Crystal record: GeCu2O4 (I-42m)

The starting structure is that of Cu2SiO4 (I-42m), with Si replaced by Ge.

GPAW relaxed the cell in PBE, with GPAW's PBE PAW data sets, plane waves to 800 eV, Gaussian smearing of 0.1 eV. A copy was also relaxed with the machine-learned potential MACE-MPA-0.

Computing times, on virtual CPUs of a shared server
Method | k-points | One run
PBE (GPAW) | 10×10×10 | 85 s on 8 CPUs
MACE-MPA-0 | n/a | under 1 s on 1 CPU
One run is the wall time to compute the 7-atom cell from scratch, at fixed geometry with those k-points, plus any analysis of its bands, orbitals and charges, which differs between methods.

The density of states is a broadened average over interpolated bands, and can be 20% or more from the value at the Fermi level itself.

The crystal is tetragonal (I-42m). Its primitive cell in POSCAR format:
GeCu2O4
1.0
-2.6459 2.6459 3.0955
2.6459 -2.6459 3.0955
2.6459 2.6459 -3.0955
O Cu Ge
4 2 1
Direct
0.4725 0.4725 0.6075
0.5275 0.135 0
0.135 0.5275 0
0.865 0.865 0.3925
0.25 0.75 0.5
0.75 0.25 0.5
0.5 0.5 0

Property | PBE | MACE-MPA-0
Formation energy (eV/atom) | −0.866 | −1.076
Volume per atom (Å³) | 12.38 | 12.51
Bulk modulus (GPa) | n/a | 86
Density of states at E_F (states/eV per atom) | 0.48 | n/a
Shear modulus (GPa) | n/a | 36
Highest phonon at Γ (cm⁻¹) | n/a | 623

It has no band gap in PBE, and the states at the Fermi level are mainly Cu d and O p.

At 0 K, local-orbital PBE in the program SIESTA finds no imaginary vibration at the zone centre.